Al6AsSb5 (P3m1)

This crystal was modelled from Ga6AsSb5 (P3m1; itself made from GaSb by substitution) by replacing Ga by Al.

How was it computed?
VASP relaxed the cell in LDA, with PBE PAW potentials (Al, As, Sb), a 520 eV cutoff, Gaussian smearing of 0.02 eV. A copy was also relaxed with the machine-learned potential SevenNet-0.

Computing times, on virtual CPUs of a shared server
Method | k-points | One run
LDA (VASP) | 7×7×1 | 89 s on 1 CPU
SevenNet-0 | n/a | under 1 s on 1 CPU
One run is the wall time to compute the 12-atom cell from scratch, at fixed geometry with those k-points, plus any analysis of its bands, orbitals and charges, which differs between methods.

Where are the atoms?
The crystal is trigonal, P3m1 (No. 156), with a = 4.281 Å, c = 20.961 Å. Its sites are Al 1a (0, 0, 0.9951), 1c (2/3, 1/3, 0.8251), 1b (1/3, 2/3, 0.6751), 1a (0, 0, 0.5050), 1c (2/3, 1/3, 0.3350), 1b (1/3, 2/3, 0.1650); As 1b (1/3, 2/3, 0.7923); Sb 1c (2/3, 1/3, 0.9516), 1a (0, 0, 0.6314), 1c (2/3, 1/3, 0.4614), 1b (1/3, 2/3, 0.2914), 1a (0, 0, 0.1215).

What does the calculation predict?
Property | LDA | SevenNet-0
Band gap (eV) | 0.40 | n/a
Formation energy (eV/atom) | −0.171 | −0.223
Volume per atom (Å³) | 27.72 | 29.06
Bulk modulus (GPa) | n/a | 52
Harmonic-mean electron mass (m_e) | 0.119 | n/a
Harmonic-mean hole mass (m_e) | 0.19 | n/a

In LDA the gap is direct; the valence edge is mainly Sb p; the conduction edge is mainly Al s and As s.

What is known of its stability?
At 0 K, SevenNet-0 finds no imaginary vibration in a supercell of 48 atoms.